Relaxed structures: TiMo2AlC2

In TiMo2AlC2, every Mo atom was replaced by Nb or Ta. Each began in the structure of TiMo2AlC2, and the atoms and the lattice relaxed within its symmetry.

TiMo2AlC2 (P63/mmc), relaxed in optPBE-vdW (VASP):
{"group": "P6_3/mmc", "cell": {"a": 3.011, "c": 18.802}, "sites": [["Al", "2b", 0, 0, 0.25], ["C", "4f", "1/3", "2/3", 0.5684], ["Mo", "4f", "1/3", "2/3", 0.1338], ["Ti", "2a", 0, 0, 0]]}

TiMo2AlC2 (P63/mmc), relaxed in LAK (VASP):
{"group": "P6_3/mmc", "cell": {"a": 3.011, "c": 18.933}, "sites": [["Al", "2b", 0, 0, 0.25], ["C", "4f", "1/3", "2/3", 0.5682], ["Mo", "4f", "1/3", "2/3", 0.1335], ["Ti", "2a", 0, 0, 0]]}

TiNb2AlC2 (P63/mmc), relaxed in optPBE-vdW (VASP):
{"group": "P6_3/mmc", "cell": {"a": 3.117, "c": 18.909}, "sites": [["Al", "2b", 0, 0, 0.25], ["C", "4f", "1/3", "2/3", 0.5674], ["Nb", "4f", "1/3", "2/3", 0.1312], ["Ti", "2a", 0, 0, 0]]}

TiNb2AlC2 (P63/mmc), relaxed in LAK (VASP):
{"group": "P6_3/mmc", "cell": {"a": 3.131, "c": 19.048}, "sites": [["Al", "2b", 0, 0, 0.25], ["C", "4f", "1/3", "2/3", 0.5669], ["Nb", "4f", "1/3", "2/3", 0.1318], ["Ti", "2a", 0, 0, 0]]}

TiTa2AlC2 (P63/mmc), relaxed in optPBE-vdW (VASP):
{"group": "P6_3/mmc", "cell": {"a": 3.108, "c": 18.894}, "sites": [["Al", "2b", 0, 0, 0.25], ["C", "4f", "1/3", "2/3", 0.5677], ["Ta", "4f", "1/3", "2/3", 0.1317], ["Ti", "2a", 0, 0, 0]]}

TiTa2AlC2 (P63/mmc), relaxed in LAK (VASP):
{"group": "P6_3/mmc", "cell": {"a": 3.105, "c": 18.962}, "sites": [["Al", "2b", 0, 0, 0.25], ["C", "4f", "1/3", "2/3", 0.5679], ["Ta", "4f", "1/3", "2/3", 0.132], ["Ti", "2a", 0, 0, 0]]}

TiTa2AlC2 (P63/mmc), held on the lattice of TiMo2AlC2, relaxed in r2SCAN (our DFT code):
{"group": "P6_3/mmc", "cell": {"a": 2.987, "c": 18.755}, "sites": [["Al", "2b", 0, 0, 0.25], ["C", "4f", "1/3", "2/3", 0.5672], ["Ta", "4f", "1/3", "2/3", 0.1331], ["Ti", "2a", 0, 0, 0]]}

TiTa2AlC2 (P63/mmc), held on the lattice of TiMo2AlC2, relaxed in PBEsol (our DFT code):
{"group": "P6_3/mmc", "cell": {"a": 2.972, "c": 18.631}, "sites": [["Al", "2b", 0, 0, 0.25], ["C", "4f", "1/3", "2/3", 0.5669], ["Ta", "4f", "1/3", "2/3", 0.1328], ["Ti", "2a", 0, 0, 0]]}

TiTa2AlC2 (P63/mmc), held on the lattice of TiMo2AlC2, relaxed in optPBE-vdW (VASP):
{"group": "P6_3/mmc", "cell": {"a": 3.011, "c": 18.801}, "sites": [["Al", "2b", 0, 0, 0.25], ["C", "4f", "1/3", "2/3", 0.5672], ["Ta", "4f", "1/3", "2/3", 0.1333], ["Ti", "2a", 0, 0, 0]]}

TiTa2AlC2 (P63/mmc), held on the lattice of TiMo2AlC2, relaxed in LAK (VASP):
{"group": "P6_3/mmc", "cell": {"a": 3.011, "c": 18.933}, "sites": [["Al", "2b", 0, 0, 0.25], ["C", "4f", "1/3", "2/3", 0.5674], ["Ta", "4f", "1/3", "2/3", 0.1333], ["Ti", "2a", 0, 0, 0]]}
